Relaxed structures: LuHBr2

Superlattices of LuHBr2 and ScHBr2 were built with (0001) interfaces. Each has n planes of Lu and then n of Sc, and n was varied. Indices refer to the conventional cell of the ordered crystal (P63/mmc). Each stands free: its atoms and lattice relaxed, so the two kinds of layer share one in-plane lattice. The two pure crystals are given unstrained, in the same structure.

LuHBr2 (P63/mmc), relaxed in r2SCAN+D3(BJ) (VASP):
{"group": "P6_3/mmc", "cell": {"a": 3.721, "c": 14.003}, "sites": [["Br", "4f", "1/3", "2/3", 0.6149], ["H", "2c", "1/3", "2/3", 0.25], ["Lu", "2b", 0, 0, 0.25]]}

LuHBr2 (P63/mmc), relaxed in rev-vdW-DF2 (VASP):
{"group": "P6_3/mmc", "cell": {"a": 3.72, "c": 13.976}, "sites": [["Br", "4f", "1/3", "2/3", 0.614], ["H", "2c", "1/3", "2/3", 0.25], ["Lu", "2b", 0, 0, 0.25]]}

LuScH2Br4 (P-6m2), 1 + 1 superlattice, relaxed in rev-vdW-DF2 (VASP):
{"group": "P-6m2", "cell": {"a": 3.654, "c": 13.896}, "sites": [["Br", "2h", "1/3", "2/3", 0.1313], ["Br", "2i", "2/3", "1/3", 0.3618], ["H", "1d", "1/3", "2/3", 0.5], ["H", "1e", "2/3", "1/3", 0], ["Lu", "1b", 0, 0, 0.5], ["Sc", "1a", 0, 0, 0]]}

LuScH2Br4 (P-3m1), 2 + 2 superlattice, relaxed in rev-vdW-DF2 (VASP):
{"group": "P-3m1", "cell": {"a": 3.654, "c": 27.783}, "sites": [["Br", "2d", "1/3", "2/3", 0.3041], ["Br", "2d", "1/3", "2/3", 0.4423], ["Br", "2d", "1/3", "2/3", 0.8111], ["Br", "2d", "1/3", "2/3", 0.9424], ["H", "2d", "1/3", "2/3", 0.1232], ["H", "2d", "1/3", "2/3", 0.6268], ["Lu", "2c", 0, 0, 0.3732], ["Sc", "2c", 0, 0, 0.1232]]}

ScHBr2 (P63/mmc), relaxed in r2SCAN+D3(BJ) (VASP):
{"group": "P6_3/mmc", "cell": {"a": 3.588, "c": 13.832}, "sites": [["Br", "4f", "1/3", "2/3", 0.6172], ["H", "2c", "1/3", "2/3", 0.25], ["Sc", "2b", 0, 0, 0.25]]}

ScHBr2 (P63/mmc), relaxed in rev-vdW-DF2 (VASP):
{"group": "P6_3/mmc", "cell": {"a": 3.585, "c": 13.812}, "sites": [["Br", "4f", "1/3", "2/3", 0.6166], ["H", "2c", "1/3", "2/3", 0.25], ["Sc", "2b", 0, 0, 0.25]]}
